Relaxed structures: HfTaB4

In HfTaB4, one Hf atom in 4 was replaced by Sc, V or Zr. All runs used one cell of 24 atoms, in which the atoms and the lattice relaxed.

HfTaB4 (P6/mmm), relaxed in r2SCAN (our DFT code):
{"group": "P6/mmm", "cell": {"a": 3.113, "c": 6.766}, "sites": [["B", "4h", "1/3", "2/3", 0.256], ["Hf", "1a", 0, 0, 0], ["Ta", "1b", 0, 0, 0.5]]}

HfTaB4 (P6/mmm), relaxed in PBEsol (our DFT code):
{"group": "P6/mmm", "cell": {"a": 3.107, "c": 6.71}, "sites": [["B", "4h", "1/3", "2/3", 0.2557], ["Hf", "1a", 0, 0, 0], ["Ta", "1b", 0, 0, 0.5]]}

HfTaB4 (P6/mmm), relaxed in BEEF-vdW (VASP):
{"group": "P6/mmm", "cell": {"a": 3.121, "c": 6.793}, "sites": [["B", "4h", "1/3", "2/3", 0.2555], ["Hf", "1a", 0, 0, 0], ["Ta", "1b", 0, 0, 0.5]]}

HfTaB4 (P6/mmm), relaxed in r2SCAN+rVV10 (our DFT code):
{"group": "P6/mmm", "cell": {"a": 3.109, "c": 6.747}, "sites": [["B", "4h", "1/3", "2/3", 0.2559], ["Hf", "1a", 0, 0, 0], ["Ta", "1b", 0, 0, 0.5]]}

HfTaB4 (P6/mmm), relaxed in HSE06 (our DFT code):
{"group": "P6/mmm", "cell": {"a": 3.111, "c": 6.753}, "sites": [["B", "4h", "1/3", "2/3", 0.2562], ["Hf", "1a", 0, 0, 0], ["Ta", "1b", 0, 0, 0.5]]}

Sc substituting for Hf in HfTaB4 (P6/mmm), 1 in 4, relaxed in r2SCAN (our DFT code):
{"group": "P6/mmm", "cell": {"a": 6.215, "c": 6.78}, "sites": [["B", "4h", "1/3", "2/3", 0.2567], ["B", "12o", 0.1662, 0.3325, 0.2556], ["Hf", "3f", 0, 0.5, 0], ["Sc", "1a", 0, 0, 0], ["Ta", "1b", 0, 0, 0.5], ["Ta", "3g", 0, 0.5, 0.5]]}

Sc substituting for Hf in HfTaB4 (P6/mmm), 1 in 4, relaxed in PBEsol (our DFT code):
{"group": "P6/mmm", "cell": {"a": 6.201, "c": 6.722}, "sites": [["B", "4h", "1/3", "2/3", 0.2563], ["B", "12o", 0.1662, 0.3324, 0.2552], ["Hf", "3f", 0, 0.5, 0], ["Sc", "1a", 0, 0, 0], ["Ta", "1b", 0, 0, 0.5], ["Ta", "3g", 0, 0.5, 0.5]]}

Sc substituting for Hf in HfTaB4 (P6/mmm), 1 in 4, relaxed in BEEF-vdW (VASP):
{"group": "P6/mmm", "cell": {"a": 6.229, "c": 6.802}, "sites": [["B", "4h", "1/3", "2/3", 0.256], ["B", "12o", 0.1662, 0.3324, 0.2549], ["Hf", "3f", 0, 0.5, 0], ["Sc", "1a", 0, 0, 0], ["Ta", "1b", 0, 0, 0.5], ["Ta", "3g", 0, 0.5, 0.5]]}

Sc substituting for Hf in HfTaB4 (P6/mmm), 1 in 4, relaxed in r2SCAN+rVV10 (our DFT code):
{"group": "P6/mmm", "cell": {"a": 6.206, "c": 6.762}, "sites": [["B", "4h", "1/3", "2/3", 0.2566], ["B", "12o", 0.1662, 0.3325, 0.2555], ["Hf", "3f", 0, 0.5, 0], ["Sc", "1a", 0, 0, 0], ["Ta", "1b", 0, 0, 0.5], ["Ta", "3g", 0, 0.5, 0.5]]}

Sc substituting for Hf in HfTaB4 (P6/mmm), 1 in 4, relaxed in HSE06 (our DFT code):
{"group": "P6/mmm", "cell": {"a": 6.209, "c": 6.764}, "sites": [["B", "4h", "1/3", "2/3", 0.2568], ["B", "12o", 0.1662, 0.3324, 0.2556], ["Hf", "3f", 0, 0.5, 0], ["Sc", "1a", 0, 0, 0], ["Ta", "1b", 0, 0, 0.5], ["Ta", "3g", 0, 0.5, 0.5]]}

V substituting for Hf in HfTaB4 (P6/mmm), 1 in 4, spin-polarized, relaxed in r2SCAN (our DFT code) (doubtful):
{"group": "P6/mmm", "cell": {"a": 6.177, "c": 6.747}, "sites": [["B", "4h", "1/3", "2/3", 0.2547], ["B", "12o", 0.165, 0.3301, 0.2523], ["Hf", "3f", 0, 0.5, 0], ["Ta", "1b", 0, 0, 0.5], ["Ta", "3g", 0, 0.5, 0.5], ["V", "1a", 0, 0, 0]]}

V substituting for Hf in HfTaB4 (P6/mmm), 1 in 4, spin-polarized, relaxed in PBEsol (our DFT code):
{"group": "P6/mmm", "cell": {"a": 6.177, "c": 6.637}, "sites": [["B", "4h", "1/3", "2/3", 0.2539], ["B", "12o", 0.1652, 0.3304, 0.2514], ["Hf", "3f", 0, 0.5, 0], ["Ta", "1b", 0, 0, 0.5], ["Ta", "3g", 0, 0.5, 0.5], ["V", "1a", 0, 0, 0]]}

V substituting for Hf in HfTaB4 (P6/mmm), 1 in 4, spin-polarized, relaxed in BEEF-vdW (VASP):
{"group": "P6/mmm", "cell": {"a": 6.201, "c": 6.731}, "sites": [["B", "4h", "1/3", "2/3", 0.2536], ["B", "12o", 0.1651, 0.3302, 0.2514], ["Hf", "3f", 0, 0.5, 0], ["Ta", "1b", 0, 0, 0.5], ["Ta", "3g", 0, 0.5, 0.5], ["V", "1a", 0, 0, 0]]}

V substituting for Hf in HfTaB4 (P6/mmm), 1 in 4, spin-polarized, relaxed in r2SCAN+rVV10 (our DFT code):
{"group": "P6/mmm", "cell": {"a": 6.17, "c": 6.726}, "sites": [["B", "4h", "1/3", "2/3", 0.2546], ["B", "12o", 0.165, 0.3301, 0.2522], ["Hf", "3f", 0, 0.5, 0], ["Ta", "1b", 0, 0, 0.5], ["Ta", "3g", 0, 0.5, 0.5], ["V", "1a", 0, 0, 0]]}

V substituting for Hf in HfTaB4 (P6/mmm), 1 in 4, spin-polarized, relaxed in HSE06 (our DFT code):
{"group": "P6/mmm", "cell": {"a": 6.166, "c": 6.757}, "sites": [["B", "4h", "1/3", "2/3", 0.255], ["B", "12o", 0.165, 0.33, 0.2528], ["Hf", "3f", 0, 0.5, 0], ["Ta", "1b", 0, 0, 0.5], ["Ta", "3g", 0, 0.5, 0.5], ["V", "1a", 0, 0, 0]]}

Zr substituting for Hf in HfTaB4 (P6/mmm), 1 in 4, relaxed in r2SCAN (our DFT code):
{"group": "P6/mmm", "cell": {"a": 6.232, "c": 6.786}, "sites": [["B", "4h", "1/3", "2/3", 0.2566], ["B", "12o", 0.167, 0.3341, 0.2571], ["Hf", "3f", 0, 0.5, 0], ["Ta", "1b", 0, 0, 0.5], ["Ta", "3g", 0, 0.5, 0.5], ["Zr", "1a", 0, 0, 0]]}

Zr substituting for Hf in HfTaB4 (P6/mmm), 1 in 4, relaxed in PBEsol (our DFT code):
{"group": "P6/mmm", "cell": {"a": 6.22, "c": 6.727}, "sites": [["B", "4h", "1/3", "2/3", 0.2562], ["B", "12o", 0.167, 0.334, 0.2567], ["Hf", "3f", 0, 0.5, 0], ["Ta", "1b", 0, 0, 0.5], ["Ta", "3g", 0, 0.5, 0.5], ["Zr", "1a", 0, 0, 0]]}

Zr substituting for Hf in HfTaB4 (P6/mmm), 1 in 4, relaxed in BEEF-vdW (VASP):
{"group": "P6/mmm", "cell": {"a": 6.247, "c": 6.809}, "sites": [["B", "4h", "1/3", "2/3", 0.256], ["B", "12o", 0.167, 0.334, 0.2565], ["Hf", "3f", 0, 0.5, 0], ["Ta", "1b", 0, 0, 0.5], ["Ta", "3g", 0, 0.5, 0.5], ["Zr", "1a", 0, 0, 0]]}

Zr substituting for Hf in HfTaB4 (P6/mmm), 1 in 4, relaxed in r2SCAN+rVV10 (our DFT code):
{"group": "P6/mmm", "cell": {"a": 6.225, "c": 6.768}, "sites": [["B", "4h", "1/3", "2/3", 0.2565], ["B", "12o", 0.167, 0.3341, 0.2571], ["Hf", "3f", 0, 0.5, 0], ["Ta", "1b", 0, 0, 0.5], ["Ta", "3g", 0, 0.5, 0.5], ["Zr", "1a", 0, 0, 0]]}

Zr substituting for Hf in HfTaB4 (P6/mmm), 1 in 4, relaxed in HSE06 (our DFT code):
{"group": "P6/mmm", "cell": {"a": 6.227, "c": 6.766}, "sites": [["B", "4h", "1/3", "2/3", 0.2567], ["B", "12o", 0.1669, 0.3339, 0.257], ["Hf", "3f", 0, 0.5, 0], ["Ta", "1b", 0, 0, 0.5], ["Ta", "3g", 0, 0.5, 0.5], ["Zr", "1a", 0, 0, 0]]}
